Relaxed structures: TlF

The outermost plane of Tl on both faces of a (010) film of TlF was replaced by K, In or Cs. The film has 8 atoms in its cell. They relaxed, at the in-plane lattice that an earlier step gave it.

A (010) film of TlF, about 9 Å thick, relaxed in PBEsol (Quantum ESPRESSO):
8
Lattice="4.9648 0 0 0 4.2461 0 0 0 19.6597" pbc="T T F"
F 2.459 0 6.698
Tl 1.182 2.123 6.695
Tl 3.84 0 8.706
F 2.455 2.123 8.796
F 2.51 0 10.863
Tl 1.125 2.123 10.954
Tl 3.783 0 12.965
F 2.506 2.123 12.962

A (010) film of TlF, about 9 Å thick, relaxed in r2SCAN (VASP):
8
Lattice="4.9648 0 0 0 4.2461 0 0 0 19.6597" pbc="T T F"
Tl 1.213 2.123 6.604
F 2.508 0 6.667
Tl 3.851 0 8.707
F 2.428 2.123 8.761
F 2.537 0 10.899
Tl 1.114 2.123 10.953
F 2.457 2.123 12.993
Tl 3.752 0 13.055

A (010) film of TlF, about 9 Å thick, with K for the outermost Tl, relaxed in PBEsol (Quantum ESPRESSO):
8
Lattice="4.9648 0 0 0 4.2461 0 0 0 19.3004" pbc="T T F"
F 2.687 0 6.306
K 1.444 2.123 6.388
Tl 3.8 0 8.524
F 2.471 2.123 8.651
F 2.494 0 10.65
Tl 1.164 2.123 10.776
K 3.521 0 12.912
F 2.278 2.123 12.995

A (010) film of TlF, about 9 Å thick, with K for the outermost Tl, relaxed in r2SCAN (VASP):
8
Lattice="4.9648 0 0 0 4.2461 0 0 0 19.3004" pbc="T T F"
F 2.595 0 6.318
K 1.308 2.123 6.409
Tl 3.789 0 8.495
F 2.447 2.123 8.657
F 2.518 0 10.644
Tl 1.176 2.123 10.806
K 3.657 0 12.891
F 2.369 2.123 12.982

A (010) film of TlF, about 9 Å thick, with In for the outermost Tl, relaxed in PBEsol (Quantum ESPRESSO):
8
Lattice="4.9648 0 0 0 4.2461 0 0 0 19.3004" pbc="T T F"
F 2.229 0 6.651
In 1.161 2.123 6.716
Tl 3.881 0 8.479
F 2.418 2.123 8.577
F 2.546 0 10.723
Tl 1.084 2.123 10.822
In 3.804 0 12.584
F 2.736 2.123 12.65

A (010) film of TlF, about 9 Å thick, with In for the outermost Tl, relaxed in r2SCAN (VASP):
8
Lattice="4.9648 0 0 0 4.2461 0 0 0 19.3004" pbc="T T F"
F 2.289 0 6.63
In 1.209 2.123 6.604
Tl 3.892 0 8.489
F 2.395 2.123 8.532
F 2.569 0 10.768
Tl 1.073 2.123 10.812
In 3.756 0 12.697
F 2.676 2.123 12.671

A (010) film of TlF, about 9 Å thick, with Cs for the outermost Tl, relaxed in PBEsol (Quantum ESPRESSO):
8
Lattice="4.9648 0 0 0 4.2461 0 0 0 19.3004" pbc="T T F"
Cs 1.336 2.123 6.106
F 3.126 0 6.189
Tl 3.859 0 8.593
F 2.502 2.123 8.601
F 2.463 0 10.699
Tl 1.105 2.123 10.708
F 1.839 2.123 13.111
Cs 3.628 0 13.194

A (010) film of TlF, about 9 Å thick, with Cs for the outermost Tl, relaxed in r2SCAN (VASP):
8
Lattice="4.9648 0 0 0 4.2461 0 0 0 19.3004" pbc="T T F"
Cs 1.229 2.123 6.043
F 3.16 0 6.122
Tl 3.845 0 8.561
F 2.467 2.123 8.577
F 2.497 0 10.724
Tl 1.119 2.123 10.739
F 1.805 2.123 13.179
Cs 3.735 0 13.257
